Relaxed structures: La3Bi6SbAs2

Biaxial strain was applied to La3Bi6SbAs2 in the (010) plane. Positive strain is tensile. Indices refer to the conventional cell of the ordered crystal (C2/m). On the tetragonal axes of the simpler crystal in which Sb and As aren't told apart, (010) is of the type {110}. The atoms and the rest of the lattice relaxed, so that the only stress is the imposed one.

La3Bi6SbAs2 (C2/m), relaxed in r2SCAN:
{"group": "C2/m", "cell": {"a": 12.584, "b": 6.619, "c": 8.491, "beta": 97.55}, "sites": [["As", "4i", 0.1681, 0, 0.8262], ["Bi", "4f", 0.25, 0.25, 0.5], ["Bi", "8j", 0.0808, 0.2485, 0.167], ["La", "2c", 0, 0, 0.5], ["La", "4i", 0.174, 0.5, 0.8506], ["Sb", "2d", 0, 0.5, 0.5]]}

La3Bi6SbAs2 (C2/m), relaxed in HSE06:
{"group": "C2/m", "cell": {"a": 12.497, "b": 6.593, "c": 8.454, "beta": 97.32}, "sites": [["As", "4i", 0.1678, 0, 0.8257], ["Bi", "4f", 0.25, 0.25, 0.5], ["Bi", "8j", 0.0808, 0.2483, 0.1673], ["La", "2c", 0, 0, 0.5], ["La", "4i", 0.1739, 0.5, 0.8518], ["Sb", "2d", 0, 0.5, 0.5]]}

La3Bi6SbAs2 (C2/m), -1% biaxial strain in the (010) plane, relaxed in r2SCAN:
{"group": "C2/m", "cell": {"a": 12.457, "b": 6.663, "c": 8.407, "beta": 97.55}, "sites": [["As", "4i", 0.1678, 0, 0.8262], ["Bi", "4f", 0.25, 0.25, 0.5], ["Bi", "8j", 0.0808, 0.2487, 0.167], ["La", "2c", 0, 0, 0.5], ["La", "4i", 0.1739, 0.5, 0.8499], ["Sb", "2d", 0, 0.5, 0.5]]}

La3Bi6SbAs2 (C2/m), -1% biaxial strain in the (010) plane, relaxed in PBEsol:
{"group": "C2/m", "cell": {"a": 12.133, "b": 6.618, "c": 8.265, "beta": 96.16}, "sites": [["As", "4i", 0.1673, 0, 0.8278], ["Bi", "4f", 0.25, 0.25, 0.5], ["Bi", "8j", 0.081, 0.2488, 0.1664], ["La", "2c", 0, 0, 0.5], ["La", "4i", 0.1731, 0.5, 0.8475], ["Sb", "2d", 0, 0.5, 0.5]]}

La3Bi6SbAs2 (C2/m), -1% biaxial strain in the (010) plane, relaxed in HSE06:
{"group": "C2/m", "cell": {"a": 12.372, "b": 6.633, "c": 8.369, "beta": 97.32}, "sites": [["As", "4i", 0.1675, 0, 0.8257], ["Bi", "4f", 0.25, 0.25, 0.5], ["Bi", "8j", 0.0808, 0.2483, 0.1672], ["La", "2c", 0, 0, 0.5], ["La", "4i", 0.1737, 0.5, 0.8509], ["Sb", "2d", 0, 0.5, 0.5]]}

La3Bi6SbAs2 (C2/m), -0.5% biaxial strain in the (010) plane, relaxed in r2SCAN:
{"group": "C2/m", "cell": {"a": 12.52, "b": 6.64, "c": 8.449, "beta": 97.55}, "sites": [["As", "4i", 0.1679, 0, 0.8262], ["Bi", "4f", 0.25, 0.25, 0.5], ["Bi", "8j", 0.0808, 0.2486, 0.167], ["La", "2c", 0, 0, 0.5], ["La", "4i", 0.174, 0.5, 0.8502], ["Sb", "2d", 0, 0.5, 0.5]]}

La3Bi6SbAs2 (C2/m), -0.5% biaxial strain in the (010) plane, relaxed in PBEsol:
{"group": "C2/m", "cell": {"a": 12.194, "b": 6.597, "c": 8.307, "beta": 96.16}, "sites": [["As", "4i", 0.1675, 0, 0.8278], ["Bi", "4f", 0.25, 0.25, 0.5], ["Bi", "8j", 0.0809, 0.2489, 0.1665], ["La", "2c", 0, 0, 0.5], ["La", "4i", 0.1733, 0.5, 0.8478], ["Sb", "2d", 0, 0.5, 0.5]]}

La3Bi6SbAs2 (C2/m), -0.5% biaxial strain in the (010) plane, relaxed in HSE06:
{"group": "C2/m", "cell": {"a": 12.434, "b": 6.613, "c": 8.411, "beta": 97.32}, "sites": [["As", "4i", 0.1676, 0, 0.8257], ["Bi", "4f", 0.25, 0.25, 0.5], ["Bi", "8j", 0.0808, 0.2483, 0.1673], ["La", "2c", 0, 0, 0.5], ["La", "4i", 0.1738, 0.5, 0.8514], ["Sb", "2d", 0, 0.5, 0.5]]}

La3Bi6SbAs2 (C2/m), +0.5% biaxial strain in the (010) plane, relaxed in r2SCAN:
{"group": "C2/m", "cell": {"a": 12.646, "b": 6.6, "c": 8.534, "beta": 97.55}, "sites": [["As", "4i", 0.1683, 0, 0.8263], ["Bi", "4f", 0.25, 0.25, 0.5], ["Bi", "8j", 0.0808, 0.2486, 0.1671], ["La", "2c", 0, 0, 0.5], ["La", "4i", 0.1741, 0.5, 0.8509], ["Sb", "2d", 0, 0.5, 0.5]]}

La3Bi6SbAs2 (C2/m), +0.5% biaxial strain in the (010) plane, relaxed in PBEsol:
{"group": "C2/m", "cell": {"a": 12.317, "b": 6.555, "c": 8.39, "beta": 96.16}, "sites": [["As", "4i", 0.1678, 0, 0.8279], ["Bi", "4f", 0.25, 0.25, 0.5], ["Bi", "8j", 0.0809, 0.2489, 0.1666], ["La", "2c", 0, 0, 0.5], ["La", "4i", 0.1734, 0.5, 0.8484], ["Sb", "2d", 0, 0.5, 0.5]]}

La3Bi6SbAs2 (C2/m), +0.5% biaxial strain in the (010) plane, relaxed in HSE06:
{"group": "C2/m", "cell": {"a": 12.559, "b": 6.574, "c": 8.496, "beta": 97.32}, "sites": [["As", "4i", 0.168, 0, 0.8256], ["Bi", "4f", 0.25, 0.25, 0.5], ["Bi", "8j", 0.0807, 0.2483, 0.1674], ["La", "2c", 0, 0, 0.5], ["La", "4i", 0.174, 0.5, 0.8522], ["Sb", "2d", 0, 0.5, 0.5]]}

La3Bi6SbAs2 (C2/m), +1% biaxial strain in the (010) plane, relaxed in r2SCAN:
{"group": "C2/m", "cell": {"a": 12.709, "b": 6.581, "c": 8.577, "beta": 97.55}, "sites": [["As", "4i", 0.1685, 0, 0.8262], ["Bi", "4f", 0.25, 0.25, 0.5], ["Bi", "8j", 0.0808, 0.2485, 0.1671], ["La", "2c", 0, 0, 0.5], ["La", "4i", 0.1741, 0.5, 0.8513], ["Sb", "2d", 0, 0.5, 0.5]]}

La3Bi6SbAs2 (C2/m), +1% biaxial strain in the (010) plane, relaxed in PBEsol:
{"group": "C2/m", "cell": {"a": 12.378, "b": 6.536, "c": 8.432, "beta": 96.16}, "sites": [["As", "4i", 0.168, 0, 0.8277], ["Bi", "4f", 0.25, 0.25, 0.5], ["Bi", "8j", 0.0808, 0.2489, 0.1666], ["La", "2c", 0, 0, 0.5], ["La", "4i", 0.1735, 0.5, 0.8487], ["Sb", "2d", 0, 0.5, 0.5]]}

La3Bi6SbAs2 (C2/m), +1% biaxial strain in the (010) plane, relaxed in HSE06:
{"group": "C2/m", "cell": {"a": 12.622, "b": 6.557, "c": 8.538, "beta": 97.32}, "sites": [["As", "4i", 0.1683, 0, 0.8254], ["Bi", "4f", 0.25, 0.25, 0.5], ["Bi", "8j", 0.0807, 0.2482, 0.1675], ["La", "2c", 0, 0, 0.5], ["La", "4i", 0.1741, 0.5, 0.8526], ["Sb", "2d", 0, 0.5, 0.5]]}

La3Bi6SbAs2 (C2/m), +1% biaxial strain in the (010) plane, other dimensions held, relaxed in r2SCAN:
{"group": "C2/m", "cell": {"a": 12.709, "b": 6.619, "c": 8.577, "beta": 97.55}, "sites": [["As", "4i", 0.1684, 0, 0.8263], ["Bi", "4f", 0.25, 0.25, 0.5], ["Bi", "8j", 0.0808, 0.2484, 0.1671], ["La", "2c", 0, 0, 0.5], ["La", "4i", 0.1742, 0.5, 0.8516], ["Sb", "2d", 0, 0.5, 0.5]]}

La3Bi6SbAs2 (C2/m), +1% biaxial strain in the (010) plane, other dimensions held, relaxed in PBEsol:
{"group": "C2/m", "cell": {"a": 12.378, "b": 6.576, "c": 8.432, "beta": 96.16}, "sites": [["As", "4i", 0.1679, 0, 0.8278], ["Bi", "4f", 0.25, 0.25, 0.5], ["Bi", "8j", 0.0808, 0.2489, 0.1667], ["La", "2c", 0, 0, 0.5], ["La", "4i", 0.1736, 0.5, 0.8489], ["Sb", "2d", 0, 0.5, 0.5]]}

La3Bi6SbAs2 (C2/m), +1% biaxial strain in the (010) plane, other dimensions held, relaxed in HSE06:
{"group": "C2/m", "cell": {"a": 12.622, "b": 6.593, "c": 8.538, "beta": 97.32}, "sites": [["As", "4i", 0.1681, 0, 0.8255], ["Bi", "4f", 0.25, 0.25, 0.5], ["Bi", "8j", 0.0807, 0.2482, 0.1675], ["La", "2c", 0, 0, 0.5], ["La", "4i", 0.1741, 0.5, 0.8529], ["Sb", "2d", 0, 0.5, 0.5]]}
